Relaxed structures: Na2TaBiO6

A uniaxial stress strained Na2TaBiO6 along [100]. Positive strain is tensile. Indices refer to the conventional cell of the ordered crystal (P4/mmm). The atoms and the rest of the lattice relaxed, so that the only stress is the imposed one.

Na2TaBiO6 (P4/mmm), -2% uniaxial strain along [100], relaxed in PBE (VASP):
{"group": "Pmmm", "cell": {"a": 3.999, "b": 4.089, "c": 8.184}, "sites": [["Bi", "1c", 0, 0, 0.5], ["Na", "2t", 0.5, 0.5, 0.236], ["O", "1b", 0.5, 0, 0], ["O", "1d", 0.5, 0, 0.5], ["O", "1e", 0, 0.5, 0], ["O", "1g", 0, 0.5, 0.5], ["O", "2q", 0, 0, 0.2398], ["Ta", "1a", 0, 0, 0]]}

Na2TaBiO6 (P4/mmm), -1% uniaxial strain along [100], relaxed in PBE (VASP):
{"group": "Pmmm", "cell": {"a": 4.04, "b": 4.085, "c": 8.178}, "sites": [["Bi", "1c", 0, 0, 0.5], ["Na", "2t", 0.5, 0.5, 0.2363], ["O", "1b", 0.5, 0, 0], ["O", "1d", 0.5, 0, 0.5], ["O", "1e", 0, 0.5, 0], ["O", "1g", 0, 0.5, 0.5], ["O", "2q", 0, 0, 0.2395], ["Ta", "1a", 0, 0, 0]]}

Na2TaBiO6 (P4/mmm), +1% uniaxial strain along [100], relaxed in PBE (VASP):
{"group": "Pmmm", "cell": {"a": 4.076, "b": 4.122, "c": 8.167}, "sites": [["Bi", "1c", 0, 0, 0.5], ["Na", "2t", 0.5, 0.5, 0.2365], ["O", "1b", 0.5, 0, 0], ["O", "1d", 0.5, 0, 0.5], ["O", "1e", 0, 0.5, 0], ["O", "1g", 0, 0.5, 0.5], ["O", "2q", 0, 0, 0.239], ["Ta", "1a", 0, 0, 0]]}

Na2TaBiO6 (P4/mmm), +2% uniaxial strain along [100], relaxed in PBE (VASP):
{"group": "Pmmm", "cell": {"a": 4.072, "b": 4.162, "c": 8.159}, "sites": [["Bi", "1c", 0, 0, 0.5], ["Na", "2t", 0.5, 0.5, 0.2363], ["O", "1b", 0.5, 0, 0], ["O", "1d", 0.5, 0, 0.5], ["O", "1e", 0, 0.5, 0], ["O", "1g", 0, 0.5, 0.5], ["O", "2q", 0, 0, 0.2389], ["Ta", "1a", 0, 0, 0]]}

Na2TaBiO6 (P4/mmm), +2% uniaxial strain along [100], other dimensions held, relaxed in PBE (VASP):
{"group": "Pmmm", "cell": {"a": 4.081, "b": 4.162, "c": 8.174}, "sites": [["Bi", "1c", 0, 0, 0.5], ["Na", "2t", 0.5, 0.5, 0.236], ["O", "1b", 0.5, 0, 0], ["O", "1d", 0.5, 0, 0.5], ["O", "1e", 0, 0.5, 0], ["O", "1g", 0, 0.5, 0.5], ["O", "2q", 0, 0, 0.2387], ["Ta", "1a", 0, 0, 0]]}
